Relaxed structures from a DFT study of interstitial W in GaP (F-43m)

They can include metastable forms and reference structures, such as a clean host or a free molecule. Learned potentials proposed many of the starting structures, and made any amorphous part.

A periodic cell (Ga27P27W, charge +6), relaxed in HSE06:
55
Lattice="-8.178 0 8.178 0 8.178 8.178 -8.178 8.178 0" pbc="T T T"
Ga -0.136 0.128 0.139
Ga -2.574 2.568 0.133
Ga -5.438 5.465 0.253
Ga -2.57 0.128 2.574
Ga -0.131 2.565 2.577
Ga -5.422 2.743 2.749
Ga -2.744 5.413 2.749
Ga -8.125 5.442 2.758
Ga -5.449 8.123 2.757
P -4.085 4.081 4.092
P -6.783 6.778 4.098
P -9.52 9.514 4.155
Ga -5.443 0.253 5.438
Ga -2.745 2.742 5.429
Ga -5.441 5.422 5.446
Ga -10.632 5.466 5.445
Ga -0.249 5.466 5.435
Ga -8.125 8.12 5.435
Ga -5.445 10.634 5.441
Ga -8.134 2.742 5.456
Ga -2.752 8.124 5.455
P -6.794 4.076 6.799
P -4.092 6.779 6.789
P -6.84 9.494 6.846
P -9.554 12.219 6.834
P -9.495 6.85 6.865
P -12.209 9.556 6.851
Ga -5.455 2.739 8.139
Ga -8.135 5.416 8.136
Ga -2.751 5.445 8.13
Ga -5.426 8.125 8.129
Ga -10.871 8.195 8.194
Ga -8.169 10.896 8.172
P -9.527 4.13 9.532
P -6.862 6.855 9.492
P -14.912 9.516 9.542
P -4.144 9.518 9.526
P -9.531 9.565 9.527
P -12.228 12.22 9.505
P -9.528 14.894 9.537
P -12.198 6.846 9.57
P -6.829 12.217 9.56
Ga -5.45 5.468 10.632
Ga -8.195 8.199 10.867
Ga -10.89 10.893 10.889
P -9.566 6.851 12.199
P -12.217 9.496 12.223
P -6.851 9.559 12.206
P -9.504 12.216 12.229
P -14.947 12.272 12.294
P -12.279 14.944 12.286
W -13.615 13.603 13.623
P -9.535 9.519 14.916
P -12.286 12.271 14.95
P -14.954 14.944 14.958

A periodic cell (Ga27P27W, charge -3, net moment 1 μB), relaxed in HSE06:
55
Lattice="-8.178 0 8.178 0 8.178 8.178 -8.178 8.178 0" pbc="T T T"
Ga -5.45 5.396 0.12
Ga -7.864 10.876 3.051
P -4.055 4.052 4.094
P -6.813 6.807 4.093
P -9.515 9.497 4.082
Ga -5.441 5.429 5.442
Ga -10.89 10.821 5.445
Ga -8.243 8.103 5.502
Ga -8.209 13.654 5.686
P -6.834 9.554 6.718
P -6.786 4.056 6.828
P -9.579 6.657 6.813
P -4.085 6.82 6.789
P -12.236 9.469 6.834
P -9.555 12.18 6.859
Ga -10.858 2.878 8.137
Ga -2.701 5.438 8.13
Ga -5.462 8.245 8.09
Ga -8.169 0.063 8.193
Ga -10.869 8.078 8.184
Ga -13.598 10.847 8.175
Ga -8.155 10.816 8.188
Ga -8.142 5.412 8.254
P -6.679 6.815 9.5
P -4.068 9.601 9.456
P -12.162 12.208 9.469
P -9.522 14.974 9.505
P -9.405 3.963 9.634
P -12.195 6.735 9.598
P -9.485 9.426 9.57
P -14.955 9.527 9.566
P -6.873 12.226 9.596
Ga -2.693 8.247 10.795
Ga -13.276 13.745 10.79
Ga -10.769 5.387 10.944
Ga -8.096 8.039 10.949
Ga -13.572 8.138 10.882
Ga -10.884 10.815 10.898
Ga -5.432 10.876 10.894
Ga -8.208 13.616 10.937
P -7.209 4.931 11.85
P -12.313 9.544 12.258
P -6.797 9.508 12.269
P -9.543 12.211 12.257
P -12.1 15.181 12.282
P -9.53 6.819 12.381
Ga -14.079 10.938 13.128
W -13.632 13.438 13.33
Ga -10.942 8.223 13.601
Ga -8.153 10.882 13.618
Ga -11.013 13.428 13.624
Ga -13.628 16.336 13.623
P -9.55 9.571 14.982
P -12.523 12.126 15.092
P -14.947 15.041 15.115

A periodic cell (Ga27P27W, charge +5, net moment 1 μB), relaxed in HSE06:
55
Lattice="-8.178 0 8.178 0 8.178 8.178 -8.178 8.178 0" pbc="T T T"
Ga -0.126 0.14 0.122
Ga -2.62 2.644 0.088
Ga -5.457 5.47 0.226
Ga -2.586 0.139 2.58
Ga -0.097 2.634 2.606
Ga -5.424 2.734 2.748
Ga -8.134 5.443 2.749
Ga -2.74 5.419 2.746
Ga -5.453 8.13 2.746
P -4.086 4.08 4.092
P -6.79 6.784 4.095
P -9.517 9.532 4.137
Ga -5.444 0.192 5.441
Ga -2.744 2.735 5.429
Ga -5.44 5.43 5.445
Ga -10.661 5.469 5.426
Ga -8.138 8.132 5.432
Ga -5.443 10.655 5.441
Ga -8.135 2.732 5.458
Ga -0.215 5.468 5.452
Ga -2.74 8.133 5.457
P -6.794 4.08 6.798
P -4.088 6.785 6.794
P -12.221 9.541 6.84
P -6.835 9.49 6.841
P -9.553 12.216 6.833
P -9.499 6.838 6.851
Ga -5.455 2.733 8.138
Ga -8.138 5.421 8.142
Ga -2.744 5.445 8.137
Ga -5.424 8.134 8.141
Ga -10.876 8.184 8.186
Ga -8.17 10.885 8.173
P -9.53 4.133 9.53
P -6.848 6.843 9.502
P -14.925 9.531 9.545
P -4.131 9.537 9.518
P -9.533 9.55 9.53
P -12.23 12.217 9.506
P -9.528 14.916 9.534
P -12.208 6.837 9.563
P -6.829 12.213 9.561
Ga -5.431 5.47 10.665
Ga -8.187 8.188 10.873
Ga -10.89 10.886 10.892
P -9.556 6.841 12.211
P -12.222 9.489 12.227
P -6.838 9.542 12.22
P -9.5 12.213 12.232
P -14.944 12.228 12.299
P -12.241 14.926 12.265
W -13.617 13.597 13.623
P -9.544 9.537 14.931
P -12.287 12.24 14.951
P -14.977 14.924 14.997

A periodic cell (Ga27P27W, charge +3, net moment 3 μB), relaxed in HSE06:
55
Lattice="-8.178 0 8.178 0 8.178 8.178 -8.178 8.178 0" pbc="T T T"
Ga -2.654 2.682 0.045
Ga -0.064 0.117 0.084
Ga -5.499 5.464 0.144
Ga -2.639 0.117 2.623
Ga -5.434 2.732 2.734
Ga -0.059 2.687 2.66
Ga -8.158 5.445 2.733
Ga -2.741 5.428 2.732
Ga -5.453 8.135 2.733
P -4.085 4.078 4.088
P -6.801 6.786 4.089
P -9.516 9.536 4.118
Ga -5.443 0.131 5.442
Ga -2.737 2.724 5.434
Ga -5.441 5.434 5.445
Ga -10.734 5.481 5.388
Ga -8.154 8.138 5.436
Ga -5.443 10.692 5.435
Ga -8.143 2.725 5.452
Ga -0.147 5.484 5.502
Ga -2.724 8.133 5.455
P -6.795 4.077 6.803
P -9.511 6.812 6.834
P -4.078 6.783 6.803
P -12.234 9.532 6.83
P -6.826 9.488 6.833
P -9.545 12.214 6.826
Ga -5.444 2.729 8.151
Ga -8.141 5.43 8.155
Ga -2.716 5.443 8.151
Ga -5.428 8.134 8.154
Ga -10.888 8.163 8.177
Ga -8.174 10.872 8.177
P -9.533 4.116 9.528
P -12.242 6.814 9.543
P -6.813 6.811 9.524
P -9.531 9.518 9.535
P -4.118 9.549 9.506
P -12.218 12.222 9.505
P -9.529 14.958 9.534
P -14.941 9.553 9.562
P -6.838 12.22 9.556
Ga -5.379 5.461 10.744
Ga -8.17 8.163 10.885
Ga -10.885 10.876 10.89
P -9.546 6.812 12.229
P -12.225 9.482 12.232
P -6.824 9.535 12.23
P -9.509 12.22 12.238
P -12.203 15.004 12.225
P -14.961 12.205 12.263
W -13.62 13.601 13.617
P -9.541 9.538 14.949
P -12.278 12.218 14.981
P -15.03 15.003 15.024

A periodic cell (Ga27P27W, charge +3, net moment 1 μB), relaxed in DD-RSH-CAM:
55
Lattice="-8.178 0 8.178 0 8.178 8.178 -8.178 8.178 0" pbc="T T T"
Ga -5.525 5.493 0.174
Ga -2.63 0.154 2.627
Ga -8.157 5.445 2.722
Ga -2.736 5.43 2.745
Ga -5.454 8.134 2.729
Ga -5.433 2.713 2.753
P -4.085 4.075 4.091
P -6.803 6.786 4.084
P -9.49 9.568 4.113
Ga -5.438 0.065 5.438
Ga -2.742 2.714 5.435
Ga -5.44 5.438 5.441
Ga -10.713 5.483 5.368
Ga -8.155 8.141 5.429
Ga -5.449 10.675 5.436
Ga -8.135 2.716 5.453
Ga -0.158 5.48 5.515
Ga -2.727 8.135 5.457
P -6.792 4.08 6.795
P -9.512 6.813 6.826
P -4.081 6.784 6.807
P -12.244 9.509 6.816
P -6.831 9.48 6.84
P -9.559 12.205 6.837
Ga -5.45 2.715 8.134
Ga -8.141 5.428 8.146
Ga -8.257 0.153 8.245
Ga -10.854 2.729 8.219
Ga -2.724 5.444 8.164
Ga -5.427 8.135 8.161
Ga -10.889 8.159 8.169
Ga -8.176 10.866 8.18
P -9.535 4.135 9.527
P -12.23 6.813 9.548
P -6.823 6.812 9.522
P -9.534 9.51 9.533
P -4.119 9.563 9.501
P -12.231 12.204 9.504
P -9.528 14.976 9.53
P -14.941 9.556 9.559
P -6.829 12.2 9.563
Ga -5.357 5.493 10.728
Ga -8.214 2.731 10.827
Ga -8.169 8.162 10.89
Ga -10.885 10.87 10.889
P -9.538 6.817 12.239
P -12.226 9.478 12.229
P -6.817 9.508 12.25
P -9.494 12.205 12.229
P -12.169 14.956 12.197
P -14.935 12.219 12.318
W -13.614 13.598 13.628
P -9.57 9.568 14.944
P -12.306 12.236 14.928
P -15.045 14.954 15.064

A periodic cell (Ga27P27W, charge +2, net moment 2 μB), relaxed in DD-RSH-CAM:
55
Lattice="-8.178 0 8.178 0 8.178 8.178 -8.178 8.178 0" pbc="T T T"
Ga -8.177 8.176 0.003
Ga -2.699 0.017 2.705
Ga -5.449 2.739 2.731
Ga -2.732 5.448 2.73
Ga -8.174 10.881 2.715
P -4.09 4.093 4.091
P -6.809 6.806 4.085
P -9.545 9.551 4.097
Ga -2.731 2.738 5.45
Ga -5.451 5.448 5.449
Ga -8.183 8.168 5.403
Ga -5.477 0.017 5.479
Ga -8.177 13.649 5.475
Ga -10.796 5.645 5.557
Ga -5.636 10.773 5.59
P -6.807 4.072 6.801
P -4.081 6.805 6.805
P -12.264 9.552 6.813
P -9.543 12.265 6.816
P -9.453 6.864 6.907
P -6.883 9.435 6.907
Ga -8.166 5.366 8.192
Ga -10.959 8.168 8.175
Ga -5.386 8.156 8.198
Ga -13.644 10.882 8.187
Ga -8.175 10.944 8.182
Ga -10.883 13.648 8.184
P -6.866 6.846 9.489
P -9.45 9.433 9.47
P -14.998 9.533 9.539
P -4.087 9.557 9.548
P -6.811 12.274 9.547
P -9.538 15.002 9.539
P -9.558 4.072 9.551
P -12.275 6.806 9.55
P -12.237 12.24 9.565
Ga -10.759 10.768 10.727
Ga -5.537 5.586 10.831
Ga -13.638 8.199 10.901
Ga -8.198 13.644 10.894
Ga -8.159 8.155 10.968
P -9.553 6.806 12.275
P -12.263 9.617 12.271
P -6.811 9.557 12.269
P -14.98 12.243 12.296
P -9.61 12.248 12.256
W -12.265 12.269 12.271
P -12.253 15.021 12.282
Ga -10.896 8.198 13.638
Ga -8.202 10.887 13.636
P -12.28 12.249 14.925
P -9.536 9.53 15
P -14.999 15.002 14.997
Ga -10.899 10.888 16.334
Ga -13.645 13.644 16.339

A periodic cell (Ga27P27W, charge +1, net moment 1 μB), relaxed in DD-RSH-CAM:
55
Lattice="-8.178 0 8.178 0 8.178 8.178 -8.178 8.178 0" pbc="T T T"
Ga -5.452 2.733 2.728
Ga -2.731 5.458 2.732
Ga -10.887 8.18 2.715
P -4.089 4.091 4.091
P -6.803 6.81 4.07
P -9.544 9.548 4.091
Ga -5.448 5.458 5.45
Ga -8.196 8.146 5.399
Ga -5.467 0.002 5.469
Ga -2.727 2.732 5.453
Ga -10.82 5.561 5.53
Ga -8.166 13.635 5.483
Ga -5.631 10.814 5.629
P -6.8 4.075 6.804
P -4.066 6.808 6.805
P -12.27 9.549 6.813
P -9.536 12.258 6.822
P -9.493 6.827 6.869
P -6.885 9.412 6.891
Ga -8.179 0.023 8.179
Ga -8.177 5.377 8.182
Ga -10.963 8.147 8.164
Ga -5.391 8.148 8.198
Ga -13.625 10.903 8.196
Ga -8.179 10.907 8.181
Ga -10.872 13.635 8.192
Ga -5.483 13.636 8.167
P -6.862 6.831 9.494
P -9.471 9.414 9.474
P -4.084 9.55 9.55
P -14.995 9.554 9.542
P -6.82 12.259 9.538
P -9.53 15.013 9.534
P -9.554 4.075 9.558
P -12.291 6.809 9.556
P -12.221 12.25 9.563
Ga -10.727 10.818 10.732
Ga -5.535 5.555 10.828
Ga -13.626 8.228 10.913
Ga -16.34 10.903 10.913
Ga -8.189 13.636 10.877
Ga -8.161 8.148 10.964
P -9.559 12.251 12.223
P -9.552 6.808 12.291
P -6.809 9.548 12.272
P -12.268 9.657 12.271
P -14.973 12.249 12.314
W -12.267 12.278 12.27
P -12.268 15.014 12.268
Ga -10.909 8.228 13.625
Ga -8.192 10.905 13.626
P -9.54 9.557 14.995
P -12.316 12.249 14.972
P -15.004 15.013 15.004
Ga -10.91 10.907 16.341

A periodic cell (Ga27P27W), relaxed in DD-RSH-CAM:
55
Lattice="-8.178 0 8.178 0 8.178 8.178 -8.178 8.178 0" pbc="T T T"
P -4.089 4.087 4.091
P -6.813 6.805 4.074
P -9.545 9.543 4.085
Ga -8.18 8.168 5.411
Ga -5.454 5.454 5.454
Ga -10.816 5.555 5.546
Ga -10.901 10.904 5.456
Ga -5.556 10.804 5.558
P -6.805 4.065 6.807
P -4.07 6.803 6.813
P -12.274 9.543 6.812
P -9.539 12.27 6.818
P -9.487 6.849 6.872
P -6.86 9.47 6.869
Ga -8.181 0.017 8.177
Ga -8.176 5.388 8.182
Ga -10.948 8.167 8.179
Ga -5.402 8.167 8.185
Ga -13.615 10.903 8.206
Ga -8.177 10.928 8.181
Ga -10.89 13.626 8.202
P -12.285 6.805 9.547
P -6.864 6.85 9.493
P -14.993 9.544 9.543
P -9.489 9.47 9.497
P -6.817 12.273 9.544
P -9.534 15.008 9.534
P -9.549 4.065 9.555
P -4.078 9.544 9.552
P -12.247 12.273 9.561
Ga -5.538 5.553 10.818
Ga -10.803 10.804 10.798
Ga -10.903 5.455 10.905
Ga -13.63 8.199 10.907
Ga -16.327 10.905 10.924
Ga -5.455 10.905 10.903
Ga -8.203 13.629 10.893
Ga -10.902 16.335 10.909
Ga -8.173 8.166 10.955
P -9.566 12.28 12.246
P -9.543 6.803 12.288
P -6.808 9.544 12.28
P -12.271 9.56 12.264
P -14.969 12.275 12.289
W -12.27 12.288 12.266
P -12.265 14.982 12.271
Ga -10.91 8.2 13.626
Ga -8.208 10.909 13.613
Ga -16.331 13.624 13.645
Ga -13.628 16.335 13.633
P -9.546 9.547 14.99
P -12.29 12.28 14.977
P -15.002 15.008 15.002
Ga -10.921 10.908 16.332
Ga -13.645 13.629 16.337

A periodic cell (Ga27P27W, charge -1, net moment 1 μB), relaxed in DD-RSH-CAM:
55
Lattice="-8.178 0 8.178 0 8.178 8.178 -8.178 8.178 0" pbc="T T T"
Ga -5.456 2.737 2.724
P -4.089 4.103 4.092
P -6.814 6.822 4.086
P -9.545 9.547 4.093
Ga -8.183 8.167 5.429
Ga -2.722 2.737 5.458
Ga -10.816 5.544 5.543
Ga -5.46 5.459 5.461
Ga -5.544 10.733 5.576
P -6.807 4.053 6.808
P -4.083 6.821 6.813
P -12.264 9.545 6.812
P -9.542 12.295 6.815
P -9.486 6.838 6.869
P -6.898 9.479 6.905
Ga -8.183 0.022 8.175
Ga -8.177 5.377 8.181
Ga -10.929 8.167 8.177
Ga -5.423 8.164 8.186
Ga -13.605 10.898 8.216
Ga -8.177 10.951 8.182
Ga -10.906 13.637 8.207
P -12.272 6.824 9.549
P -6.866 6.837 9.496
P -9.452 9.479 9.463
P -6.813 12.298 9.547
P -9.54 15.018 9.54
P -9.547 4.053 9.554
P -14.987 9.536 9.55
P -4.088 9.545 9.551
P -12.232 12.26 9.57
Ga -5.541 5.535 10.818
Ga -10.807 10.735 10.788
Ga -10.897 5.458 10.899
Ga -13.606 8.204 10.931
Ga -8.171 8.163 10.937
Ga -16.314 10.901 10.935
Ga -8.209 13.639 10.909
Ga -10.915 16.344 10.921
P -9.58 12.262 12.224
P -9.541 6.818 12.275
P -6.808 9.546 12.271
P -12.272 9.605 12.264
P -14.953 12.252 12.313
W -12.269 12.279 12.267
P -12.268 14.971 12.268
Ga -10.936 8.201 13.599
Ga -8.221 10.906 13.603
Ga -16.322 13.632 13.629
Ga -13.615 16.344 13.621
P -9.556 9.54 14.979
P -12.303 12.269 14.969
P -14.996 15.018 14.996
Ga -10.93 10.903 16.321
Ga -13.629 13.643 16.333

A periodic cell (Ga27P27W, charge +4), relaxed in DD-RSH-CAM:
55
Lattice="-8.178 0 8.178 0 8.178 8.178 -8.178 8.178 0" pbc="T T T"
Ga -0.102 0.144 0.094
Ga -2.648 2.694 0.061
Ga -5.475 5.469 0.203
Ga -2.612 0.146 2.6
Ga -0.07 2.682 2.629
Ga -5.426 2.726 2.749
Ga -8.144 5.446 2.737
Ga -2.738 5.423 2.747
Ga -5.455 8.133 2.734
P -4.088 4.081 4.094
P -6.798 6.789 4.09
P -9.511 9.547 4.126
Ga -5.444 0.13 5.438
Ga -2.742 2.728 5.431
Ga -5.44 5.439 5.443
Ga -10.684 5.47 5.408
Ga -8.149 8.137 5.432
Ga -5.443 10.665 5.442
Ga -8.134 2.725 5.457
Ga -0.183 5.47 5.467
Ga -2.732 8.137 5.457
P -6.792 4.082 6.795
P -9.506 6.827 6.844
P -4.084 6.79 6.8
P -12.232 9.528 6.826
P -6.835 9.487 6.841
P -9.551 12.214 6.832
Ga -5.452 2.728 8.135
Ga -8.139 5.424 8.145
Ga -2.735 5.445 8.146
Ga -5.425 8.139 8.151
Ga -10.882 8.175 8.179
Ga -8.173 10.877 8.176
P -9.531 4.137 9.53
P -6.838 6.834 9.511
P -14.933 9.546 9.549
P -9.535 9.535 9.533
P -4.124 9.553 9.509
P -12.231 12.216 9.507
P -9.53 14.944 9.531
P -12.215 6.827 9.556
P -6.831 12.207 9.563
Ga -5.414 5.475 10.698
Ga -8.18 8.18 10.88
Ga -10.89 10.881 10.891
P -9.548 6.833 12.222
P -12.225 9.485 12.225
P -6.827 9.53 12.232
P -9.496 12.21 12.229
P -12.205 14.914 12.24
P -14.931 12.211 12.313
W -13.616 13.597 13.626
P -9.553 9.553 14.938
P -12.302 12.229 14.937
P -15.002 14.912 15.032

A periodic cell (Ga27P27W, charge -2, net moment 2 μB), relaxed in DD-RSH-CAM:
55
Lattice="-8.178 0 8.178 0 8.178 8.178 -8.178 8.178 0" pbc="T T T"
Ga -2.704 0.054 2.67
Ga -7.898 10.782 2.983
P -4.065 4.062 4.098
P -6.802 6.796 4.08
P -9.528 9.487 4.111
Ga -5.941 10.867 4.943
Ga -8.168 2.708 5.459
Ga -10.864 5.421 5.497
Ga -5.434 5.439 5.451
Ga -8.191 8.121 5.495
Ga -13.603 8.187 5.458
Ga -10.886 10.855 5.453
Ga -8.241 13.683 5.673
P -6.828 9.563 6.74
P -6.786 4.06 6.821
P -4.079 6.822 6.807
P -12.214 9.496 6.845
P -9.485 6.736 6.881
P -9.554 12.2 6.873
Ga -5.477 8.223 8.092
Ga -8.215 0.055 8.18
Ga -10.894 2.799 8.169
Ga -13.562 5.421 8.202
Ga -10.851 8.12 8.211
Ga -8.145 10.841 8.194
Ga -13.608 10.853 8.176
Ga -10.9 13.609 8.161
Ga -8.13 5.375 8.281
P -6.7 6.819 9.507
P -14.951 9.486 9.533
P -4.091 9.556 9.478
P -12.184 12.197 9.506
P -6.797 12.251 9.536
P -9.543 14.982 9.519
P -9.44 3.937 9.622
P -12.178 6.737 9.58
P -9.469 9.46 9.594
Ga -13.387 13.682 10.811
Ga -10.78 5.375 10.934
Ga -13.564 8.124 10.87
Ga -10.867 10.839 10.919
Ga -5.427 10.885 10.894
Ga -8.172 13.618 10.889
Ga -8.101 8.059 10.958
P -7.263 4.795 11.785
P -12.321 9.563 12.239
P -6.792 9.528 12.272
P -9.525 12.252 12.265
P -12.141 15.08 12.294
P -9.548 6.819 12.363
W -13.826 13.368 13.415
Ga -10.969 8.22 13.586
P -12.305 12.219 14.938
P -9.585 9.556 14.97
P -14.936 15.084 15.105

A periodic cell (Ga27P27W, charge -4), relaxed in DD-RSH-CAM:
55
Lattice="-8.178 0 8.178 0 8.178 8.178 -8.178 8.178 0" pbc="T T T"
Ga -0.088 0.109 0.041
Ga -5.505 5.524 0.034
Ga -7.931 10.894 3.017
P -4.062 4.065 4.085
P -6.823 6.823 4.071
P -9.545 9.456 4.06
Ga -5.437 5.459 5.429
Ga -13.564 8.157 5.449
Ga -10.88 10.826 5.422
Ga -8.276 8.081 5.513
Ga -8.269 13.733 5.679
P -6.814 9.546 6.641
P -6.784 4.078 6.811
P -9.573 6.617 6.825
P -4.069 6.839 6.784
P -9.546 12.189 6.847
P -12.219 9.503 6.858
P -4.947 11.817 6.996
Ga -10.896 3.114 7.921
Ga -2.7 5.44 8.131
Ga -5.449 8.274 8.101
Ga -8.065 10.853 8.142
Ga -10.814 8.092 8.165
Ga -13.601 10.878 8.175
Ga -8.108 5.441 8.299
P -4.009 9.656 9.392
P -9.393 9.425 9.53
P -14.971 9.545 9.549
P -12.137 12.198 9.492
P -9.576 14.993 9.542
P -9.416 3.955 9.619
P -12.185 6.74 9.55
P -6.577 6.784 9.559
P -6.862 12.312 9.575
Ga -13.575 8.132 10.842
Ga -2.849 8.196 10.818
Ga -5.406 10.898 10.821
Ga -10.769 5.378 10.922
Ga -8.022 8.044 10.944
Ga -10.779 10.81 10.864
Ga -13.169 13.7 10.937
Ga -8.235 13.616 10.953
P -7.19 4.936 11.936
P -12.252 9.53 12.176
P -9.54 6.859 12.329
P -6.72 9.525 12.255
P -9.536 12.223 12.286
P -11.926 15.069 12.541
Ga -14.069 10.894 12.914
W -13.573 13.367 13.466
Ga -10.93 8.243 13.593
Ga -8.133 10.863 13.594
Ga -11.014 13.019 13.998
P -9.583 9.612 14.973
P -15.022 15.156 15.096

A periodic cell (Ga27P27W, charge +6), relaxed in DD-RSH-CAM:
55
Lattice="-8.178 0 8.178 0 8.178 8.178 -8.178 8.178 0" pbc="T T T"
Ga -0.132 0.124 0.136
Ga -2.578 2.573 0.128
Ga -5.436 5.466 0.252
Ga -2.573 0.124 2.578
Ga -0.127 2.569 2.581
Ga -5.421 2.743 2.749
Ga -2.745 5.412 2.75
Ga -8.124 5.44 2.759
Ga -5.448 8.121 2.759
P -4.086 4.08 4.093
P -6.783 6.777 4.099
P -9.519 9.514 4.158
Ga -5.443 0.253 5.438
Ga -2.745 2.742 5.43
Ga -5.44 5.42 5.446
Ga -10.632 5.466 5.446
Ga -0.249 5.466 5.434
Ga -8.124 8.119 5.437
Ga -5.445 10.635 5.441
Ga -8.134 2.742 5.457
Ga -2.753 8.122 5.454
P -6.794 4.077 6.798
P -4.093 6.778 6.788
P -6.841 9.495 6.847
P -9.553 12.218 6.834
P -9.495 6.851 6.868
P -12.208 9.556 6.853
Ga -5.455 2.74 8.138
Ga -8.134 5.415 8.136
Ga -2.752 5.443 8.13
Ga -5.427 8.124 8.128
Ga -10.87 8.196 8.195
Ga -8.169 10.896 8.172
P -9.527 4.131 9.532
P -6.865 6.857 9.492
P -14.909 9.515 9.543
P -4.146 9.518 9.525
P -9.531 9.568 9.527
P -12.228 12.219 9.506
P -9.528 14.891 9.537
P -12.195 6.848 9.57
P -6.829 12.216 9.559
Ga -5.452 5.468 10.632
Ga -8.196 8.2 10.866
Ga -10.891 10.893 10.889
P -9.567 6.853 12.196
P -12.216 9.496 12.222
P -6.853 9.56 12.204
P -9.505 12.215 12.229
P -14.946 12.274 12.295
P -12.281 14.944 12.287
W -13.615 13.604 13.623
P -9.536 9.519 14.913
P -12.287 12.273 14.948
P -14.953 14.943 14.956

A periodic cell (Ga27P27W, charge -3, net moment 1 μB), relaxed in DD-RSH-CAM:
55
Lattice="-8.178 0 8.178 0 8.178 8.178 -8.178 8.178 0" pbc="T T T"
Ga -5.397 5.405 0.013
Ga -7.923 10.85 2.976
P -4.058 4.061 4.088
P -6.819 6.786 4.073
P -9.531 9.479 4.071
Ga -5.448 5.426 5.444
Ga -10.895 10.82 5.434
Ga -5.429 0.041 5.467
Ga -8.209 8.125 5.481
Ga -8.184 13.624 5.693
P -6.822 9.559 6.721
P -6.798 4.056 6.834
P -4.093 6.821 6.787
P -9.567 12.172 6.842
P -9.496 6.728 6.867
P -12.215 9.484 6.854
Ga -2.735 5.409 8.123
Ga -5.474 8.233 8.098
Ga -10.878 2.838 8.178
Ga -10.852 8.107 8.216
Ga -0.044 8.192 8.164
Ga -13.626 10.823 8.178
Ga -8.163 10.823 8.179
Ga -8.11 5.412 8.296
P -6.657 6.819 9.535
P -14.99 9.486 9.549
P -4.082 9.575 9.473
P -12.187 12.167 9.473
P -6.817 12.242 9.519
P -9.561 14.942 9.497
P -9.431 3.974 9.63
P -12.196 6.74 9.584
P -9.464 9.437 9.6
Ga -2.733 8.187 10.826
Ga -13.333 13.631 10.835
Ga -10.771 5.409 10.948
Ga -13.584 8.133 10.873
Ga -10.884 10.821 10.914
Ga -5.436 10.892 10.883
Ga -8.19 13.599 10.883
Ga -8.085 8.036 10.974
P -7.23 4.815 11.767
P -6.794 9.537 12.269
P -12.342 9.564 12.259
P -9.549 12.241 12.259
P -12.149 15.123 12.319
P -9.519 6.806 12.397
Ga -14.014 10.986 13.242
W -13.778 13.487 13.422
Ga -10.955 8.222 13.585
Ga -8.178 10.888 13.63
Ga -10.898 13.579 13.66
P -9.581 9.568 14.981
P -12.322 12.196 14.951
P -14.912 15.108 15.104

A periodic cell (Ga27P27W, charge +5, net moment 1 μB), relaxed in DD-RSH-CAM:
55
Lattice="-8.178 0 8.178 0 8.178 8.178 -8.178 8.178 0" pbc="T T T"
Ga -0.122 0.135 0.119
Ga -2.623 2.647 0.085
Ga -5.455 5.469 0.226
Ga -2.589 0.135 2.583
Ga -0.094 2.637 2.609
Ga -5.423 2.733 2.749
Ga -2.741 5.418 2.747
Ga -5.452 8.129 2.747
Ga -8.133 5.441 2.751
P -4.086 4.08 4.092
P -6.79 6.784 4.096
P -9.516 9.532 4.139
Ga -5.444 0.192 5.44
Ga -2.744 2.734 5.43
Ga -5.44 5.429 5.445
Ga -10.66 5.468 5.429
Ga -0.216 5.468 5.449
Ga -8.137 8.131 5.433
Ga -5.443 10.656 5.441
Ga -8.134 2.732 5.459
Ga -2.74 8.131 5.457
P -6.794 4.08 6.797
P -4.089 6.785 6.793
P -12.22 9.541 6.841
P -6.836 9.491 6.842
P -9.552 12.215 6.833
P -9.499 6.84 6.855
Ga -5.455 2.733 8.137
Ga -8.137 5.42 8.141
Ga -2.745 5.443 8.136
Ga -5.425 8.133 8.14
Ga -10.875 8.185 8.187
Ga -8.17 10.885 8.173
P -9.53 4.134 9.53
P -6.851 6.846 9.501
P -14.923 9.531 9.546
P -4.132 9.537 9.517
P -9.533 9.552 9.53
P -12.23 12.216 9.507
P -9.528 14.912 9.534
P -12.206 6.839 9.564
P -6.829 12.211 9.56
Ga -5.434 5.471 10.665
Ga -8.188 8.19 10.872
Ga -10.89 10.886 10.892
P -9.557 6.843 12.208
P -12.221 9.49 12.226
P -6.84 9.543 12.219
P -9.5 12.211 12.232
P -14.943 12.232 12.298
P -12.242 14.925 12.266
W -13.618 13.599 13.623
P -9.544 9.537 14.929
P -12.287 12.244 14.951
P -14.976 14.923 14.996

A periodic cell (Ga27P27W, charge +3, net moment 3 μB), relaxed in DD-RSH-CAM:
55
Lattice="-8.178 0 8.178 0 8.178 8.178 -8.178 8.178 0" pbc="T T T"
Ga -2.654 2.686 0.043
Ga -0.061 0.117 0.085
Ga -5.499 5.464 0.148
Ga -2.641 0.116 2.622
Ga -5.433 2.731 2.735
Ga -0.061 2.691 2.662
Ga -8.159 5.443 2.735
Ga -2.743 5.428 2.733
Ga -5.453 8.133 2.733
P -4.086 4.078 4.089
P -6.801 6.785 4.089
P -9.516 9.534 4.119
Ga -5.443 0.132 5.442
Ga -2.738 2.722 5.434
Ga -5.441 5.433 5.445
Ga -10.733 5.483 5.39
Ga -8.153 8.136 5.436
Ga -5.443 10.692 5.435
Ga -8.142 2.724 5.452
Ga -0.147 5.485 5.5
Ga -2.723 8.131 5.455
P -6.795 4.077 6.802
P -9.51 6.813 6.837
P -4.079 6.782 6.803
P -12.233 9.531 6.831
P -6.826 9.485 6.835
P -9.544 12.211 6.824
Ga -2.715 5.44 8.149
Ga -5.445 2.728 8.15
Ga -8.139 5.43 8.154
Ga -5.428 8.132 8.155
Ga -10.887 8.163 8.178
Ga -8.173 10.871 8.177
P -9.534 4.12 9.527
P -12.24 6.815 9.543
P -6.816 6.813 9.524
P -9.531 9.52 9.534
P -4.12 9.551 9.502
P -12.217 12.22 9.503
P -9.528 14.956 9.533
P -14.94 9.556 9.565
P -6.839 12.218 9.559
Ga -5.38 5.46 10.74
Ga -8.171 8.164 10.885
Ga -10.886 10.875 10.89
P -9.546 6.813 12.226
P -12.224 9.48 12.231
P -6.825 9.536 12.229
P -9.51 12.217 12.239
P -12.205 15.005 12.225
P -14.959 12.208 12.261
W -13.621 13.606 13.617
P -9.542 9.538 14.948
P -12.28 12.223 14.982
P -15.028 15.003 15.025
